Crystal record: ZnHgS2 (P-4m2)

ZnHgS2 was derived from ZnS (F-43m) by replacing 50% of the Zn by Hg in an ordered pattern.

The geometry is from PBEsol (Quantum ESPRESSO, 45 Ry cutoff) under symmetry constraints. Single-point runs followed with G0W0@PBE (VASP) and GLLB-SC (GPAW). Values from the machine-learned potential SevenNet-0 follow a separate relaxation.

Computing times, on virtual CPUs of a shared server
Method | k-points | One run
PBEsol (Quantum ESPRESSO) | 7×7×5 | 1.7 min on 1 CPU
GLLB-SC (GPAW) | 7×7×5 | not given
HSE06 (VASP) | 4×4×3 | not given
G0W0@PBE (VASP) | 3×3×2 | not given
SevenNet-0 | n/a | under 1 s on 1 CPU
One run is the wall time to compute the 4-atom cell from scratch, at fixed geometry with those k-points, plus any analysis of its bands, orbitals and charges, which differs between methods.

The G0W0@PBE gap is rough, as its k-mesh is coarse. Spin-orbit coupling is left out of the properties listed below, though the crystal holds Hg. The formation energy's elemental references include the S8 molecule.

Tetragonal, P-4m2 (No. 115), with a = 3.941 Å, c = 5.689 Å
S 2g (1/2, 0, 0.279)
Hg 1a (0, 0, 0)
Zn 1c (1/2, 1/2, 1/2)

Zn has 4 S at 2.34 Å; Hg has 4 S at 2.53 Å.

At 0 K, PBEsol finds no imaginary vibration at the zone centre.

Property | Method and value
Band gap (eV) | PBEsol gives 0.44, G0W0@PBE gives 1.15, GLLB-SC gives 1.47
Formation energy (eV/atom) | PBEsol gives −0.485, SevenNet-0 gives −0.446
Volume per atom (Å³) | PBEsol gives 22.09, SevenNet-0 gives 23.50
Bulk modulus (GPa) | PBEsol gives 70, SevenNet-0 gives 56
Harmonic-mean electron mass (m_e) | PBEsol gives 0.065, GLLB-SC gives 0.124
Harmonic-mean hole mass (m_e) | PBEsol gives 0.15, GLLB-SC gives 0.27
Shear modulus (GPa) | PBEsol gives 23, SevenNet-0 gives 20
Debye temperature from elasticity (K) | PBEsol gives 229, SevenNet-0 gives 214
Highest TO phonon at Γ (cm⁻¹) | PBEsol gives 299, SevenNet-0 gives 275

In PBEsol the gap is direct; the valence edge is mainly S p; the conduction edge is mainly Hg s, S s and Zn s. The force field Stillinger-Weber disagrees on the highest TO phonon at Γ, giving 442 cm⁻¹.